Relaxed structures: Pt2PdCu3

In Pt2PdCu3, a fraction x of the Pt atoms was replaced by Au. Every composition used one cell of 12 atoms with 4 of these sites, and the atoms and the lattice relaxed.

Pt2PdCu3 (P4/mmm), relaxed in r2SCAN (VASP):
{"group": "P4/mmm", "cell": {"a": 2.761, "c": 10.585}, "sites": [["Cu", "1d", 0.5, 0.5, 0.5], ["Cu", "2h", 0.5, 0.5, 0.166], ["Pd", "1a", 0, 0, 0], ["Pt", "2g", 0, 0, 0.3321]]}

Pt2PdCu3 (P4/mmm), relaxed in PBEsol (VASP):
{"group": "P4/mmm", "cell": {"a": 2.738, "c": 10.558}, "sites": [["Cu", "1d", 0.5, 0.5, 0.5], ["Cu", "2h", 0.5, 0.5, 0.1656], ["Pd", "1a", 0, 0, 0], ["Pt", "2g", 0, 0, 0.3321]]}

Pt3AuPd2Cu6 (I4mm), relaxed in PBEsol (VASP):
{"group": "I4mm", "cell": {"a": 3.918, "c": 20.829}, "sites": [["Au", "2a", 0, 0, 0.166], ["Cu", "4b", 0, 0.5, 0.0813], ["Cu", "4b", 0, 0.5, 0.2515], ["Cu", "4b", 0, 0.5, 0.4173], ["Pd", "2a", 0, 0, 0.4995], ["Pd", "2a", 0, 0, 0.9993], ["Pt", "2a", 0, 0, 0.3349], ["Pt", "2a", 0, 0, 0.6658], ["Pt", "2a", 0, 0, 0.8345]]}

PtAuPdCu3 (I4/mmm), relaxed in PBEsol (VASP):
{"group": "I4/mmm", "cell": {"a": 3.99, "c": 20.281}, "sites": [["Au", "4e", 0, 0, 0.1655], ["Cu", "4d", 0, 0.5, 0.25], ["Cu", "8g", 0, 0.5, 0.0811], ["Pd", "2a", 0, 0, 0], ["Pd", "2b", 0, 0, 0.5], ["Pt", "4e", 0, 0, 0.335]]}

PtAu3Pd2Cu6 (I4mm), relaxed in PBEsol (VASP):
{"group": "I4mm", "cell": {"a": 3.983, "c": 20.594}, "sites": [["Au", "2a", 0, 0, 0.1647], ["Au", "2a", 0, 0, 0.3358], ["Au", "2a", 0, 0, 0.6654], ["Cu", "4b", 0, 0.5, 0.0791], ["Cu", "4b", 0, 0.5, 0.2518], ["Cu", "4b", 0, 0.5, 0.4191], ["Pd", "2a", 0, 0, 0.4995], ["Pd", "2a", 0, 0, 0.9992], ["Pt", "2a", 0, 0, 0.8355]]}

Au2PdCu3 (P4/mmm), relaxed in r2SCAN (VASP):
{"group": "P4/mmm", "cell": {"a": 2.885, "c": 10.163}, "sites": [["Au", "2g", 0, 0, 0.3276], ["Cu", "1d", 0.5, 0.5, 0.5], ["Cu", "2h", 0.5, 0.5, 0.1577], ["Pd", "1a", 0, 0, 0]]}

Au2PdCu3 (P4/mmm), relaxed in PBEsol (VASP):
{"group": "P4/mmm", "cell": {"a": 2.85, "c": 10.18}, "sites": [["Au", "2g", 0, 0, 0.3278], ["Cu", "1d", 0.5, 0.5, 0.5], ["Cu", "2h", 0.5, 0.5, 0.1581], ["Pd", "1a", 0, 0, 0]]}
